Relaxed structures: WSnTe4

In WSnTe4, every W atom was replaced by Ti, Nb or Mo. Each began in the structure of WSnTe4, and the atoms and the lattice relaxed within its symmetry.

WSnTe4 (P3m1), unstable to distortion according to a learned potential, relaxed in rVV10 (VASP):
{"group": "P3m1", "cell": {"a": 3.891, "c": 13.897}, "sites": [["Sn", "1a", 0, 0, 0.1242], ["Te", "1a", 0, 0, 0.749], ["Te", "1b", "1/3", "2/3", 0.503], ["Te", "1b", "1/3", "2/3", 0.9798], ["Te", "1c", "2/3", "1/3", 0.2676], ["W", "1c", "2/3", "1/3", 0.6264]]}

NbSnTe4 (P3m1), relaxed in rVV10 (VASP):
{"group": "P3m1", "cell": {"a": 3.967, "c": 13.812}, "sites": [["Nb", "1c", "2/3", "1/3", 0.6268], ["Sn", "1a", 0, 0, 0.1238], ["Te", "1a", 0, 0, 0.7537], ["Te", "1b", "1/3", "2/3", 0.4993], ["Te", "1b", "1/3", "2/3", 0.9851], ["Te", "1c", "2/3", "1/3", 0.2615]]}
